Relaxed structures: HfAl2Mn3

Shear strain was applied to HfAl2Mn3 between [100] and [001]. The strain is the decrease of the right angle between them, in hundredths of a radian. Only the atoms relaxed in the strained cells.

HfAl2Mn3 (P4/mmm), spin-polarized, relaxed in r2SCAN:
{"group": "P4/mmm", "cell": {"a": 3.109, "c": 9.56}, "sites": [["Al", "2g", 0, 0, 0.3432], ["Hf", "1a", 0, 0, 0], ["Mn", "1d", 0.5, 0.5, 0.5], ["Mn", "2h", 0.5, 0.5, 0.1921]]}

HfAl2Mn3 (P4/mmm), spin-polarized, relaxed in PBEsol (doubtful: it relaxed to a cell whose proportions differ from the given one's by over 8%):
{"group": "P4/mmm", "cell": {"a": 3.06, "c": 8.678}, "sites": [["Al", "2g", 0, 0, 0.3386], ["Hf", "1a", 0, 0, 0], ["Mn", "1d", 0.5, 0.5, 0.5], ["Mn", "2h", 0.5, 0.5, 0.1823]]}

HfAl2Mn3 (P4/mmm), spin-polarized, relaxed in HSE06:
{"group": "P4/mmm", "cell": {"a": 3.156, "c": 10.109}, "sites": [["Al", "2g", 0, 0, 0.345], ["Hf", "1a", 0, 0, 0], ["Mn", "1d", 0.5, 0.5, 0.5], ["Mn", "2h", 0.5, 0.5, 0.1913]]}

HfAl2Mn3 (P4/mmm), +1.8% shear strain between [100] and [001], spin-polarized, relaxed in r2SCAN:
{"group": "P2/m", "cell": {"a": 3.107, "b": 3.106, "c": 9.576, "beta": 91.03}, "sites": [["Al", "2m", 0.0002, 0, 0.3433], ["Hf", "1a", 0, 0, 0], ["Mn", "1h", 0.5, 0.5, 0.5], ["Mn", "2n", 0.4994, 0.5, 0.192]]}

HfAl2Mn3 (P4/mmm), +1.8% shear strain between [100] and [001], spin-polarized, relaxed in PBEsol (doubtful: it relaxed to a cell whose proportions differ from the given one's by over 8%):
{"group": "P2/m", "cell": {"a": 3.06, "b": 3.06, "c": 8.678, "beta": 91.03}, "sites": [["Al", "2m", 0.0001, 0, 0.6614], ["Hf", "1a", 0, 0, 0], ["Mn", "1h", 0.5, 0.5, 0.5], ["Mn", "2n", 0.4993, 0.5, 0.1823]]}

HfAl2Mn3 (P4/mmm), +3.6% shear strain between [100] and [001], spin-polarized, relaxed in r2SCAN:
{"group": "P2/m", "cell": {"a": 3.107, "b": 3.106, "c": 9.577, "beta": 92.07}, "sites": [["Al", "2m", 0.0003, 0, 0.3433], ["Hf", "1a", 0, 0, 0], ["Mn", "1h", 0.5, 0.5, 0.5], ["Mn", "2n", 0.4986, 0.5, 0.1921]]}

HfAl2Mn3 (P4/mmm), +3.6% shear strain between [100] and [001], spin-polarized, relaxed in PBEsol:
{"group": "P2/m", "cell": {"a": 3.06, "b": 3.06, "c": 8.679, "beta": 92.06}, "sites": [["Al", "2m", 0.0002, 0, 0.6614], ["Hf", "1a", 0, 0, 0], ["Mn", "1h", 0.5, 0.5, 0.5], ["Mn", "2n", 0.4985, 0.5, 0.1824]]}

HfAl2Mn3 (P4/mmm), +5.4% shear strain between [100] and [001], spin-polarized, relaxed in r2SCAN:
{"group": "P2/m", "cell": {"a": 3.108, "b": 3.106, "c": 9.578, "beta": 93.1}, "sites": [["Al", "2m", 0.0004, 0, 0.3432], ["Hf", "1a", 0, 0, 0], ["Mn", "1h", 0.5, 0.5, 0.5], ["Mn", "2n", 0.4978, 0.5, 0.1922]]}

HfAl2Mn3 (P4/mmm), +5.4% shear strain between [100] and [001], spin-polarized, relaxed in PBEsol:
{"group": "P2/m", "cell": {"a": 3.061, "b": 3.06, "c": 8.681, "beta": 93.09}, "sites": [["Al", "2m", 0.0003, 0, 0.6614], ["Hf", "1a", 0, 0, 0], ["Mn", "1h", 0.5, 0.5, 0.5], ["Mn", "2n", 0.4977, 0.5, 0.1826]]}

HfAl2Mn3 (P4/mmm), +5.4% shear strain between [100] and [001], spin-polarized, relaxed in HSE06:
{"group": "P2/m", "cell": {"a": 3.155, "b": 3.154, "c": 10.131, "beta": 93.12}, "sites": [["Al", "2m", 0.0015, 0, 0.3451], ["Hf", "1a", 0, 0, 0], ["Mn", "1h", 0.5, 0.5, 0.5], ["Mn", "2n", 0.4988, 0.5, 0.8089]]}
